Relaxed structures: ZrSi2C3

One point defect at a time was put into ZrSi2C3: C vacancy (site 3 of 4); C vacancy (site 4 of 4). The perfect cell has 48 atoms. Its lattice was held, and the atoms relaxed.

A neutral C vacancy (site 3 of 4) in ZrSi2C3 (Pmm2), 48-atom cell, relaxed in r2SCAN:
{"group": "Amm2", "cell": {"a": 9.814, "b": 12.894, "c": 9.29}, "sites": [["C", "2a", 0, 0, 0.5093], ["C", "4c", 0.3498, 0, 0.513], ["C", "4c", 0.3559, 0, 0.0108], ["C", "4d", 0, 0.233, 0.5091], ["C", "4e", 0.5, 0.1246, 0.2609], ["C", "4e", 0.5, 0.1253, 0.7616], ["C", "8f", 0.1676, 0.1242, 0.2098], ["C", "8f", 0.1685, 0.1176, 0.7364], ["C", "8f", 0.3517, 0.2478, 0.5136], ["Si", "2b", 0.5, 0, 0.3838], ["Si", "2b", 0.5, 0, 0.878], ["Si", "4d", 0, 0.1173, 0.6266], ["Si", "4d", 0, 0.1386, 0.1019], ["Si", "4e", 0.5, 0.2488, 0.3831], ["Si", "8f", 0.3406, 0.1228, 0.6313], ["Si", "8f", 0.3453, 0.126, 0.1228], ["Zr", "4c", 0.1572, 0, 0.9086], ["Zr", "4c", 0.1724, 0, 0.366], ["Zr", "8f", 0.174, 0.2484, 0.3702]]}

A neutral C vacancy (site 3 of 4) in ZrSi2C3 (Pmm2), 48-atom cell, relaxed in PBEsol:
{"group": "Amm2", "cell": {"a": 9.78, "b": 12.852, "c": 9.268}, "sites": [["C", "2a", 0, 0, 0.5092], ["C", "4c", 0.3494, 0, 0.5128], ["C", "4c", 0.3561, 0, 0.0103], ["C", "4d", 0, 0.2329, 0.509], ["C", "4e", 0.5, 0.1244, 0.2604], ["C", "4e", 0.5, 0.1255, 0.7609], ["C", "8f", 0.1676, 0.124, 0.2097], ["C", "8f", 0.1687, 0.117, 0.7376], ["C", "8f", 0.3513, 0.2477, 0.5131], ["Si", "2b", 0.5, 0, 0.3828], ["Si", "2b", 0.5, 0, 0.8764], ["Si", "4d", 0, 0.1172, 0.6281], ["Si", "4d", 0, 0.1381, 0.1023], ["Si", "4e", 0.5, 0.2487, 0.3818], ["Si", "8f", 0.3403, 0.1229, 0.6314], ["Si", "8f", 0.3456, 0.126, 0.1225], ["Zr", "4c", 0.1568, 0, 0.9102], ["Zr", "4c", 0.1721, 0, 0.3663], ["Zr", "8f", 0.1737, 0.2482, 0.3701]]}

A neutral C vacancy (site 4 of 4) in ZrSi2C3 (Pmm2), 48-atom cell, relaxed in r2SCAN:
{"group": "Amm2", "cell": {"a": 9.814, "b": 12.894, "c": 9.29}, "sites": [["C", "2b", 0.5, 0, 0.3895], ["C", "4c", 0.1661, 0, 0.8473], ["C", "4c", 0.1676, 0, 0.345], ["C", "4d", 0, 0.1254, 0.6369], ["C", "4d", 0, 0.1262, 0.1337], ["C", "4e", 0.5, 0.2471, 0.8896], ["C", "8f", 0.1695, 0.2482, 0.8473], ["C", "8f", 0.3521, 0.1256, 0.1457], ["C", "8f", 0.3537, 0.1265, 0.6383], ["Si", "2a", 0, 0, 0.24], ["Si", "2a", 0, 0, 0.7401], ["Si", "4c", 0.3123, 0, 0.726], ["Si", "4c", 0.3421, 0, 0.2557], ["Si", "4d", 0, 0.2497, 0.7429], ["Si", "4e", 0.5, 0.1254, 0.5084], ["Si", "4e", 0.5, 0.1264, 0.0216], ["Si", "8f", 0.3421, 0.2489, 0.756], ["Zr", "8f", 0.1729, 0.1248, 0.4962], ["Zr", "8f", 0.177, 0.1244, 0.9987]]}

A neutral C vacancy (site 4 of 4) in ZrSi2C3 (Pmm2), 48-atom cell, relaxed in PBEsol:
{"group": "Amm2", "cell": {"a": 9.78, "b": 12.852, "c": 9.268}, "sites": [["C", "2b", 0.5, 0, 0.3881], ["C", "4c", 0.1668, 0, 0.8479], ["C", "4c", 0.1685, 0, 0.346], ["C", "4d", 0, 0.1254, 0.6371], ["C", "4d", 0, 0.126, 0.1345], ["C", "4e", 0.5, 0.2474, 0.8883], ["C", "8f", 0.1698, 0.2485, 0.848], ["C", "8f", 0.3519, 0.1255, 0.1441], ["C", "8f", 0.3539, 0.1263, 0.6381], ["Si", "2a", 0, 0, 0.2413], ["Si", "2a", 0, 0, 0.7409], ["Si", "4c", 0.316, 0, 0.7291], ["Si", "4c", 0.3424, 0, 0.2551], ["Si", "4d", 0, 0.2499, 0.7439], ["Si", "4e", 0.5, 0.1254, 0.5065], ["Si", "4e", 0.5, 0.1274, 0.0189], ["Si", "8f", 0.3421, 0.249, 0.7555], ["Zr", "8f", 0.173, 0.1249, 0.497], ["Zr", "8f", 0.1762, 0.1243, 0.9992]]}
